Relaxed structures: In2GaPAs2

One point defect at a time was put into In2GaPAs2: As-on-P antisite; In-on-Ga antisite; As vacancy (next to 2 Ga and 2 In). The perfect cell has 30 atoms. Its lattice was held, and the atoms relaxed.

In2GaPAs2 (Imm2), relaxed in PBEsol (VASP):
{"group": "Imm2", "cell": {"a": 4.138, "b": 4.157, "c": 17.681}, "sites": [["As", "2b", 0, 0.5, 0.2483], ["As", "2b", 0, 0.5, 0.9273], ["Ga", "2a", 0, 0, 0.0037], ["In", "2a", 0, 0, 0.3371], ["In", "2a", 0, 0, 0.6586], ["P", "2b", 0, 0.5, 0.575]]}

A neutral As-on-P antisite in In2GaPAs2 (Imm2), 30-atom cell, relaxed in PBEsol (VASP):
30
Lattice="-8.2765 4.1573 0 -4.1382 -8.3145 0 -6.2074 -2.0786 8.8404" pbc="T T T"
Ga -8.345 -4.154 0.032
Ga -4.07 -4.161 0.032
Ga -12.433 -4.159 0.065
Ga -8.258 0.001 0.065
Ga -4.138 0 0.064
As -6.207 -4.157 1.325
P -10.376 -4.149 1.325
P -10.316 -0.008 1.325
P -6.198 0.017 1.326
P -2.078 -0.017 1.326
In -6.211 -6.288 2.84
In -10.347 -6.223 2.8
In -10.346 -2.079 2.807
In -6.204 -2.027 2.84
In -10.344 2.066 2.8
As -12.415 -6.236 4.387
As -8.292 -6.236 4.399
As -12.408 -2.098 4.401
As -8.283 -2.06 4.401
As -4.123 -2.078 4.399
In -8.266 -4.147 5.95
In -12.425 -0.01 5.95
In -8.276 -8.315 5.957
In -12.405 -4.172 5.97
In -8.286 0.015 5.97
As -10.343 -8.325 7.547
As -10.328 -4.153 7.549
As -14.487 -4.147 7.547
As -10.364 -0.004 7.549
As -14.484 0 7.555

A neutral In-on-Ga antisite in In2GaPAs2 (Imm2), 30-atom cell, relaxed in PBEsol (VASP):
30
Lattice="-8.2765 4.1573 0 -4.1382 -8.3145 0 -6.2074 -2.0786 8.8404" pbc="T T T"
In -12.415 -4.157 0.053
Ga -8.222 -4.176 0.07
Ga -4.119 -4.11 0.067
Ga -8.296 -0.047 0.067
Ga -4.193 0.019 0.07
P -6.17 -4.153 1.326
P -10.346 0 1.334
P -6.245 -0.005 1.326
P -10.215 -4.164 1.388
P -2.2 0.007 1.388
In -10.338 -6.258 2.82
In -6.215 -6.213 2.82
In -10.308 -2.072 2.822
In -6.207 -2.079 2.808
In -10.383 2.072 2.822
As -12.432 -6.211 4.365
As -8.276 -6.236 4.392
As -12.398 -2.103 4.365
As -8.255 -2.063 4.413
As -4.159 -2.095 4.413
In -8.247 -8.31 5.949
In -8.306 -4.162 5.949
In -12.401 -0.037 5.941
In -8.29 0.037 5.941
In -12.415 -4.157 5.964
As -10.34 -8.185 7.482
As -14.49 -0.13 7.482
As -10.346 0 7.549
As -14.478 -4.192 7.56
As -10.352 -4.122 7.56

A neutral As vacancy (next to 2 Ga and 2 In) in In2GaPAs2 (Imm2), 30-atom cell, spin-polarized, relaxed in PBEsol (VASP):
29
Lattice="-8.2765 4.1573 0 -4.1382 -8.3145 0 -6.2074 -2.0786 8.8404" pbc="T T T"
Ga -8.272 -4.202 0.032
Ga -4.142 -4.112 0.032
Ga -4.136 -8.039 0.143
Ga -8.279 -0.275 0.143
P -6.207 -4.157 1.299
P -10.355 -4.138 1.317
P -10.336 -0.02 1.317
P -6.199 0.024 1.283
P -2.078 -0.024 1.283
In -6.173 -6.252 2.797
In -10.342 -6.223 2.815
In -6.241 -2.062 2.797
In -10.349 2.066 2.815
In -10.346 -2.079 2.892
As -12.415 -6.236 4.388
As -8.24 -6.157 4.391
As -4.174 -2.158 4.391
As -8.253 -2.203 4.464
As -12.438 -1.954 4.464
In -8.276 -8.315 5.845
In -12.261 -4.118 5.918
In -8.43 -0.039 5.918
In -7.719 -4.213 6.181
In -12.972 0.055 6.181
As -10.392 -8.234 7.448
As -14.437 -4.237 7.448
As -10.115 -4.152 7.482
As -10.576 -0.006 7.482
Ga -10.346 -2.079 8.825
